Tetragonal WMn2Al from first principles

WMn2Al was built from WMn2Ga (P4/mmm) by replacing Ga by Al.

Method
PBEsol: plane-wave DFT (GPAW), gave the structure
MACE-MPA-0: machine-learned potential, relaxed for itself
r2SCAN: meta-GGA DFT (VASP), relaxed for itself
SCAN+rVV10: meta-GGA DFT (VASP), relaxed for itself

Computing times, on virtual CPUs of a shared Intel Xeon server
Method | k-points | One run
PBEsol (GPAW) | 13×13×7 | 2 min on 4 CPUs
r2SCAN (VASP) | 13×13×7 | not given
SCAN+rVV10 (VASP) | 13×13×7 | not given
RPA@PBEsol (VASP) | n/a | not given
MACE-MPA-0 | n/a | under 1 s on 1 CPU
PBEsol+DMFT (w2dynamics) | 20×20×10 | not given
One run is the wall time to compute the 4-atom cell from scratch, at fixed geometry with those k-points, plus any analysis of its bands, orbitals and charges, which differs between methods. The RPA's time for a cell covers about twenty starts of its program, on the primitive cell and several k-meshes, which count as one run. DMFT's k-points and times are for primitive cells, which can have fewer atoms, and one run covers its bands and all the iterations of its loop.

The formation energy's elemental references include antiferromagnetic fcc Mn. The Fermi velocity is from interpolated bands, which at times puts it 10 to 20% too low. SCAN+rVV10 is the meta-GGA SCAN with nonlocal correlation for dispersion forces. The density of states is a broadened average over interpolated bands, and can be 20% or more from the value at the Fermi level itself. Bulk WMn2Al was computed with parallel spins. At its relaxed geometry under PBEsol, one antiparallel start ends within 15 meV per magnetic atom, so the true order is left open.

Structure
The crystal is tetragonal (P4/mmm). Its primitive cell in extended XYZ format, in Å:
4
Lattice="2.9584 0 0 0 2.9584 0 0 0 5.764" pbc="T T T"
Mn 0 0 1.425
Mn 0 0 4.339
Al 1.479 1.479 2.882
W 1.479 1.479 0

Stability
At 0 K, r2SCAN finds no imaginary vibration at the zone centre. The RPA's numerical error is about 5 meV per atom in a crystal with a clear gap and 15 in one without (40 in a magnetic metal), or at times three times that, so it doesn't resolve smaller differences. Its formation energies count from magnetic elements whose own energies can be 0.1 to 0.2 eV per atom off. In RPA@PBEsol (VASP), at the PBEsol geometry and so with some strain energy, this crystal's formation energy from the elements is −0.145 eV/atom.

Properties
Property | PBEsol | MACE-MPA-0 | r2SCAN | SCAN+rVV10
Formation energy (eV/atom) | −0.178 | −0.199 | n/a | n/a
Spin moment per atom (μB) | 0.16 | n/a | 1.30 | 1.27
Volume per atom (Å³) | 12.61 | 12.94 | n/a | n/a
Bulk modulus (GPa) | n/a | 181 | n/a | n/a
Density of states at E_F (states/eV per atom) | 1.00 | n/a | 0.58 | 0.56
Mean Fermi velocity (10⁵ m/s) | 2.0 | n/a | 3.1 | 3.1

It has no band gap in PBEsol, and the states at the Fermi level are mainly Mn d. Dynamical mean-field theory (PBEsol+DMFT in w2dynamics; U = 6 eV and J = 0.76 eV on Mn d) describes the paramagnet at 600 K. Such results depend on U and J. The paramagnet is a Fermi liquid. It has a mass enhancement of 1.5 and no large unscreened d moment.